Relaxed structures: V4AlS8

The amount of O in V4AlS8 was varied, by putting it in place of one S atom (3-fold site) in cells of 52 and 13 atoms. In each cell the atoms and the lattice relaxed.

V4AlS8 (F-43m), relaxed in PBEsol:
{"group": "F-43m", "cell": {"a": 9.507}, "sites": [["Al", "4a", 0, 0, 0], ["S", "16e", 0.1305, 0.1305, 0.6305], ["S", "16e", 0.1367, 0.1367, 0.1367], ["V", "16e", 0.1039, 0.1039, 0.3961]]}

V4AlS8 (F-43m), relaxed in HSE06:
{"group": "F-43m", "cell": {"a": 9.56}, "sites": [["Al", "4a", 0, 0, 0], ["S", "16e", 0.1288, 0.1288, 0.6288], ["S", "16e", 0.136, 0.136, 0.136], ["V", "16e", 0.1031, 0.1031, 0.3969]]}

O substituting for S (3-fold site) in V4AlS8 (F-43m), 3.12% O, spin-polarized, relaxed in r2SCAN (doubtful: the cells may be in different spin or electronic states, so their differences needn't come from the stated change):
{"group": "R3m", "cell": {"a": 13.869, "c": 16.969}, "sites": [["Al", "3a", 0, 0, 0.0007], ["Al", "9b", 0.0003, 0.5002, 0.0017], ["O", "3a", 0, 0, 0.5981], ["S", "3a", 0, 0, 0.1339], ["S", "9b", 0.0024, 0.5012, 0.1354], ["S", "9b", 0.0778, 0.1555, 0.2885], ["S", "9b", 0.0818, 0.1637, 0.791], ["S", "9b", 0.1664, 0.0832, 0.4583], ["S", "9b", 0.1669, 0.3339, 0.9571], ["S", "9b", 0.1786, 0.0893, 0.9571], ["S", "18c", 0.0003, 0.2515, 0.1256], ["S", "18c", 0.0113, 0.2539, 0.6234], ["V", "3a", 0, 0, 0.3884], ["V", "9b", 0.0002, 0.5001, 0.3914], ["V", "9b", 0.07, 0.1399, 0.5401], ["V", "9b", 0.1835, 0.0918, 0.201], ["V", "18c", 0.0178, 0.2558, 0.8699]]}

O substituting for S (3-fold site) in V4AlS8 (F-43m), 3.12% O, spin-polarized, relaxed in PBEsol:
{"group": "R3m", "cell": {"a": 13.41, "c": 16.47}, "sites": [["Al", "3a", 0, 0, 0.0007], ["Al", "9b", 0.0001, 0.5, 0.0013], ["O", "3a", 0, 0, 0.6017], ["S", "3a", 0, 0, 0.1373], ["S", "9b", 0.0004, 0.5002, 0.6312], ["S", "9b", 0.0015, 0.5008, 0.1378], ["S", "9b", 0.0756, 0.1511, 0.2885], ["S", "9b", 0.0788, 0.1575, 0.7903], ["S", "9b", 0.1756, 0.0878, 0.4564], ["S", "9b", 0.1827, 0.0913, 0.9552], ["S", "18c", 0.007, 0.2535, 0.1235], ["S", "18c", 0.0151, 0.2559, 0.6216], ["V", "3a", 0, 0, 0.3972], ["V", "9b", 0.0018, 0.5009, 0.3964], ["V", "9b", 0.0668, 0.1336, 0.5348], ["V", "9b", 0.1948, 0.0974, 0.2022], ["V", "18c", 0.0279, 0.2636, 0.8684]]}

O substituting for S (3-fold site) in V4AlS8 (F-43m), 12.5% O, spin-polarized, relaxed in r2SCAN (doubtful):
{"group": "R3m", "cell": {"a": 6.803, "c": 16.837}, "sites": [["Al", "3a", 0, 0, 0.0057], ["O", "3a", 0, 0, 0.6015], ["S", "3a", 0, 0, 0.1396], ["S", "9b", 0.1708, 0.3417, 0.4553], ["S", "9b", 0.1777, 0.3554, 0.9578], ["V", "3a", 0, 0, 0.3953], ["V", "9b", 0.1947, 0.3894, 0.2063]]}

O substituting for S (3-fold site) in V4AlS8 (F-43m), 12.5% O, spin-polarized, relaxed in PBEsol:
{"group": "R3m", "cell": {"a": 6.66, "c": 16.451}, "sites": [["Al", "3a", 0, 0, 0.0041], ["O", "3a", 0, 0, 0.6038], ["S", "3a", 0, 0, 0.1404], ["S", "9b", 0.1765, 0.353, 0.4575], ["S", "9b", 0.1817, 0.3634, 0.957], ["V", "3a", 0, 0, 0.3983], ["V", "9b", 0.199, 0.3979, 0.2033]]}
